Relaxed structures: KO3Br

Biaxial strain was applied to KO3Br in the (0001) plane. Positive strain is tensile. The atoms and the rest of the lattice relaxed, so that the only stress is the imposed one.

KO3Br (R3m), +1.2% biaxial strain in the (0001) plane, relaxed in LDA (CP2K):
{"group": "R3m", "cell": {"a": 5.852, "c": 7.743}, "sites": [["Br", "3a", 0, 0, 0.5098], ["K", "3a", 0, 0, 0.0237], ["O", "9b", 0.0307, 0.5153, 0.0838]]}

KO3Br (R3m), +2.4% biaxial strain in the (0001) plane, relaxed in LDA (CP2K):
{"group": "R3m", "cell": {"a": 5.922, "c": 7.647}, "sites": [["Br", "3a", 0, 0, 0.5102], ["K", "3a", 0, 0, 0.0256], ["O", "9b", 0.0342, 0.5171, 0.0831]]}

KO3Br (R3m), +3.6% biaxial strain in the (0001) plane, relaxed in LDA (CP2K):
{"group": "R3m", "cell": {"a": 5.991, "c": 7.554}, "sites": [["Br", "3a", 0, 0, 0.5106], ["K", "3a", 0, 0, 0.0271], ["O", "9b", 0.0377, 0.5189, 0.0824]]}

KO3Br (R3m), +3.6% biaxial strain in the (0001) plane, other dimensions held, relaxed in LDA (CP2K):
{"group": "R3m", "cell": {"a": 5.991, "c": 7.855}, "sites": [["Br", "3a", 0, 0, 0.5096], ["K", "3a", 0, 0, 0.0179], ["O", "9b", 0.0371, 0.5185, 0.0858]]}
